Relaxed structures: GeSi3O8

In GeSi3O8, every Ge atom was replaced by Sn or Hf. Each began in the structure of GeSi3O8, and the atoms and the lattice relaxed within its symmetry.

GeSi3O8 (P3m1), unstable to distortion according to a learned potential, relaxed in LDA (VASP):
{"group": "P3m1", "cell": {"a": 5.314, "c": 8.698}, "sites": [["Ge", "1b", "1/3", "2/3", 0.4354], ["O", "1b", "1/3", "2/3", 0.2394], ["O", "1c", "2/3", "1/3", 0.7539], ["O", "3d", 0.5, 0, 0.9967], ["O", "3d", 0.5047, 0.0094, 0.5061], ["Si", "1b", "1/3", "2/3", 0.055], ["Si", "1c", "2/3", "1/3", 0.5698], ["Si", "1c", "2/3", "1/3", 0.9382]]}

SnSi3O8 (P3m1), unstable to distortion according to a learned potential, relaxed in LDA (VASP):
{"group": "P3m1", "cell": {"a": 5.411, "c": 9.104}, "sites": [["O", "1b", "1/3", "2/3", 0.2182], ["O", "1c", "2/3", "1/3", 0.7599], ["O", "3d", 0.5003, 0.0006, 0.9898], ["O", "3d", 0.5088, 0.0176, 0.5223], ["Si", "1b", "1/3", "2/3", 0.0411], ["Si", "1c", "2/3", "1/3", 0.5835], ["Si", "1c", "2/3", "1/3", 0.9353], ["Sn", "1b", "1/3", "2/3", 0.4256]]}

SnSi3O8 (P3m1), unstable to distortion according to a learned potential, relaxed in PBEsol (SIESTA):
{"group": "P3m1", "cell": {"a": 5.464, "c": 9.242}, "sites": [["O", "1b", "1/3", "2/3", 0.2159], ["O", "1c", "2/3", "1/3", 0.759], ["O", "3d", 0.5005, 0.0009, 0.9887], ["O", "3d", 0.5069, 0.0138, 0.5268], ["Si", "1b", "1/3", "2/3", 0.0391], ["Si", "1c", "2/3", "1/3", 0.5827], ["Si", "1c", "2/3", "1/3", 0.9333], ["Sn", "1b", "1/3", "2/3", 0.4234]]}

HfSi3O8 (P3m1), unstable to distortion according to a learned potential, relaxed in LDA (VASP):
{"group": "P3m1", "cell": {"a": 5.412, "c": 9.223}, "sites": [["Hf", "1b", "1/3", "2/3", 0.4267], ["O", "1b", "1/3", "2/3", 0.2159], ["O", "1c", "2/3", "1/3", 0.7617], ["O", "3d", 0.5001, 0.0002, 0.988], ["O", "3d", 0.5097, 0.0194, 0.522], ["Si", "1b", "1/3", "2/3", 0.041], ["Si", "1c", "2/3", "1/3", 0.5885], ["Si", "1c", "2/3", "1/3", 0.9359]]}

HfSi3O8 (P3m1), unstable to distortion according to a learned potential, relaxed in PBEsol (SIESTA):
{"group": "P3m1", "cell": {"a": 5.469, "c": 9.275}, "sites": [["Hf", "1b", "1/3", "2/3", 0.4274], ["O", "1b", "1/3", "2/3", 0.2174], ["O", "1c", "2/3", "1/3", 0.761], ["O", "3d", 0.5001, 0.0003, 0.9886], ["O", "3d", 0.5096, 0.0191, 0.5211], ["Si", "1b", "1/3", "2/3", 0.0422], ["Si", "1c", "2/3", "1/3", 0.5867], ["Si", "1c", "2/3", "1/3", 0.936]]}

HfSi3O8 (P3m1), held on the lattice of GeSi3O8, relaxed in LDA (VASP):
{"group": "P3m1", "cell": {"a": 5.314, "c": 8.698}, "sites": [["Hf", "1b", "1/3", "2/3", 0.4268], ["O", "1b", "1/3", "2/3", 0.2138], ["O", "1c", "2/3", "1/3", 0.7635], ["O", "3d", 0.5002, 0.0004, 0.9883], ["O", "3d", 0.5095, 0.0189, 0.5229], ["Si", "1b", "1/3", "2/3", 0.0345], ["Si", "1c", "2/3", "1/3", 0.5864], ["Si", "1c", "2/3", "1/3", 0.9414]]}

HfSi3O8 (P3m1), held on the lattice of GeSi3O8, relaxed in PBEsol (SIESTA):
{"group": "P3m1", "cell": {"a": 5.375, "c": 8.798}, "sites": [["Hf", "1b", "1/3", "2/3", 0.4275], ["O", "1b", "1/3", "2/3", 0.2153], ["O", "1c", "2/3", "1/3", 0.7625], ["O", "3d", 0.5002, 0.0004, 0.9887], ["O", "3d", 0.5093, 0.0186, 0.5223], ["Si", "1b", "1/3", "2/3", 0.0362], ["Si", "1c", "2/3", "1/3", 0.5849], ["Si", "1c", "2/3", "1/3", 0.9407]]}
